Ti3MoGe2 (P4/mmm)

This crystal was built from Ti3MoGa2 (P4/mmm) by replacing Ga by Ge.

Structure relaxed by r2SCAN in our DFT code. Relaxed separately: PBEsol (our DFT code).

Computing times, on virtual CPUs of a shared AMD EPYC server
Method | k-points | One run
r2SCAN (our DFT code) | 12×12×4 | 44 s on 1 CPU
PBEsol (our DFT code) | 12×12×4 | 30 s on 1 CPU
r2SCAN+rVV10 (VASP) | 12×12×4 | not given
mBEEF (VASP) | 12×12×4 | not given
HSE06 (our DFT code) | 10×10×3 | 41 s on 4 CPUs
HISS (our DFT code) | 10×10×3 | 42 s on 4 CPUs
One run is the wall time to compute the 6-atom cell from scratch, at fixed geometry with those k-points, plus any analysis of its bands, orbitals and charges, which differs between methods.

The plasma energy is the unscreened one, from the bands' slopes on the Fermi surface, which was sampled on a fine grid of its own, and not on the k-mesh. It is not the plasmon's energy, which is shifted by transitions between bands. Among metals that have been measured, Drude fits to optical data mostly come within 10% of such values for simple and noble metals. They are up to about 40% lower for transition metals and their compounds, and lower still for strongly correlated ones. The mean over directions is a root mean square. The resistivity is only the part that phonons cause in a perfect, ordered crystal, by the Boltzmann equation with harmonic phonons and no thermal expansion. In tests, half of 74 compounds measured 1.1 to 2 times r2SCAN's value, or 1.2 to 2.1 times PBEsol's, in part from their defects. A quarter measured more, carbides often several times as much, and a few about a third less than was computed. With a mean free path under about 3 nm a real metal's resistivity begins to saturate. That is left out, and may be why PBEsol puts titanium's and vanadium's about 25% high. Vanadium's is 60% high in r2SCAN, which makes its coupling too strong. The mean over directions is the inverse of the mean conductivity, and is near a polycrystal's value.

The crystal is tetragonal (P4/mmm). Its primitive cell in JSON:
{"lattice_angstrom": [[3.3298, 0.0, 0.0], [0.0, 3.3298, 0.0], [0.0, 0.0, 8.5218]], "species": ["Ti", "Ti", "Ti", "Ge", "Ge", "Mo"], "fractional": [[0.0, 0.0, 0.0], [0.0, 0.0, 0.3289], [0.0, 0.0, 0.6711], [0.5, 0.5, 0.1774], [0.5, 0.5, 0.8226], [0.5, 0.5, 0.5]]}

At 0 K, r2SCAN finds no imaginary vibration in a supercell of 192 atoms.

Property | Method and value
Formation energy (eV/atom) | r2SCAN gives −0.439, PBEsol gives −0.474
Volume per atom (Å³) | r2SCAN gives 15.75, PBEsol gives 15.37
Resistivity from phonons at 300 K (mean over directions), in μΩ cm | r2SCAN gives 61.5, PBEsol gives 67.0
Drude plasma energy (mean over directions), in eV | r2SCAN gives 3.48, PBEsol gives 3.31

It has no band gap in r2SCAN, and the states at the Fermi level are mainly Ti d. It has none in HSE06 or HISS either.